Monoclinic Ba4Si2Se7S from first principles

Ba4Si2Se7S was derived from Ba2SiSe4 (P21/m) by replacing 12.5% of the Se by S in an ordered pattern.

Method
r2SCAN: meta-GGA DFT, gave the structure
HSE06: hybrid DFT, at the r2SCAN geometry
PBEsol: plane-wave DFT, relaxed for itself

Computing times, on virtual CPUs of a shared AMD EPYC server
Method | k-points | One run
r2SCAN | 4×4×3 | 2.2 min on 1 CPU
PBEsol | 4×4×3 | 81 s on 1 CPU
HSE06 | 2×2×2 | 79 s on 1 CPU
One run is the wall time to compute the 14-atom cell from scratch, at fixed geometry with those k-points, plus any analysis of its bands, orbitals and charges, which differs between methods.

The formation energy's elemental references include the S8 molecule.

Structure
The crystal is monoclinic, Pm (No. 6), with a = 6.881 Å, b = 7.082 Å, c = 9.209 Å, β = 108.8°. Its sites are Si 1a (0.792, 0, 0.218), 1b (0.200, 1/2, 0.785); S 1a (0.586, 0, 0.347); Se 1b (0.415, 1/2, 0.642), 1a (0.645, 0, 0.957), 1b (0.353, 1/2, 0.045), 2c (0.006, 0.252, 0.279), 2c (0.993, 0.245, 0.723); Ba 1a (0.210, 0, 0.044), 1b (0.793, 1/2, 0.960), 1a (0.303, 0, 0.579), 1b (0.707, 1/2, 0.420).

Properties
Property | Method and value
Band gap (eV) | r2SCAN gives 2.88, HSE06 gives 3.34, PBEsol gives 2.23
Formation energy (eV/atom) | r2SCAN gives −1.733, PBEsol gives −1.506
Volume per atom (Å³) | r2SCAN gives 30.34, PBEsol gives 28.77
Bulk modulus (GPa) | PBEsol gives 30
Harmonic-mean electron mass (m_e) | r2SCAN gives 0.632
Harmonic-mean hole mass (m_e) | r2SCAN gives 0.58, PBEsol gives 0.46

In r2SCAN the gap is nearly direct; the valence edge is mainly Se p.

Stability
At 0 K, r2SCAN finds a vibration that is very soft or unstable. Its r2SCAN energy of mixing from Ba2SiSe4 and Ba2SiS4 in the P21/m structure is +5 meV/atom.